Relaxed structures: SiGeO4

Hydrostatic pressure was applied to SiGeO4. The atoms and the lattice relaxed at each pressure.

SiGeO4 (P1), relaxed in r2SCAN (VASP):
12
Lattice="-4.9828 -0.0425 0.1235 1.5376 -7.031 -0.0278 1.7401 3.5402 6.0943" pbc="T T T"
O -0.492 -0.056 0.03
O -2.344 -1.709 1.422
Ge -1.062 -0.541 1.584
O 0.885 -3.597 1.843
O -1.761 0.822 2.424
Si -3.479 -2.211 2.472
O 0.306 -1.09 2.505
Ge 0.46 -4.778 3.081
O -2.788 -2.462 3.924
O 0.368 1.987 4.059
O -0.654 -4.029 4.179
Si -2.182 -3.804 4.628

SiGeO4 (P1), relaxed in PBEsol (GPAW):
12
Lattice="-4.9876 -0.0274 0.1288 1.5611 -7.007 0.0096 1.725 3.4866 6.0943" pbc="T T T"
O 1.038 -6.951 0.049
O -2.345 -1.757 1.36
Ge -1.079 -0.548 1.582
O 0.867 -3.641 1.845
Si -3.478 -2.225 2.46
O 0.318 -1.088 2.505
O -1.834 0.763 2.5
Ge 0.473 -4.791 3.148
O -2.757 -2.436 3.922
O 0.399 1.933 4.058
O -0.592 -4.003 4.303
Si -2.164 -3.778 4.671

SiGeO4 (P1), at 2 GPa, relaxed in r2SCAN (VASP) (doubtful):
12
Lattice="-4.8208 0.0458 0.225 1.6133 -6.9331 0.1195 1.4871 3.2864 5.5988" pbc="T T T"
O 1.113 -6.699 0.268
O -2.432 -1.726 1.154
Ge -1.161 -0.585 1.519
O 0.763 -3.758 1.706
Si -3.44 -2.253 2.322
O 0.173 -1.27 2.386
O -1.918 0.63 2.522
Ge 0.469 -4.826 3.078
O -2.563 -2.409 3.683
O 0.406 1.865 3.727
O -0.434 -3.918 4.259
Si -2.001 -3.675 4.53

SiGeO4 (P1), at 2 GPa, relaxed in PBEsol (GPAW):
12
Lattice="-4.8191 0.0651 0.236 1.6417 -6.9509 0.1549 1.458 3.2525 5.549" pbc="T T T"
O 1.143 -6.653 0.327
O -2.444 -1.758 1.103
Ge -1.175 -0.599 1.515
O 0.743 -3.806 1.681
Si -3.444 -2.271 2.312
O 0.172 -1.285 2.406
O -1.975 0.596 2.549
Ge 0.478 -4.858 3.096
O -2.533 -2.401 3.673
O 0.42 1.829 3.685
O -0.383 -3.913 4.311
Si -1.979 -3.679 4.539

SiGeO4 (P1), at 4 GPa, relaxed in r2SCAN (VASP) (doubtful):
12
Lattice="-4.6658 0.1783 0.3629 1.7582 -7.0591 0.3826 1.1583 3.0114 4.809" pbc="T T T"
O 1.368 -6.699 0.741
O -2.477 -1.821 0.99
O 0.605 -3.999 1.5
Ge -1.212 -0.702 1.469
Si 1.251 -2.542 1.852
O 0.081 -1.519 2.271
O -2.065 0.479 2.446
Ge 0.458 -5.036 2.922
O 0.327 1.78 3.132
O -2.411 -2.493 3.491
O -0.254 -3.966 4.12
Si -1.828 -3.734 4.351

SiGeO4 (P1), at 4 GPa, relaxed in PBEsol (GPAW):
12
Lattice="-4.6645 0.1921 0.3585 1.7811 -7.1081 0.4339 1.1443 2.9843 4.7021" pbc="T T T"
O 1.402 -6.704 0.835
O -2.488 -1.86 0.924
O 0.589 -4.058 1.448
Ge -1.226 -0.73 1.461
Si 1.242 -2.592 1.822
O 0.081 -1.552 2.286
O -2.108 0.453 2.448
Ge 0.477 -5.099 2.894
O 0.346 1.755 3.05
O -2.386 -2.506 3.455
O -0.201 -3.988 4.109
Si -1.8 -3.766 4.316
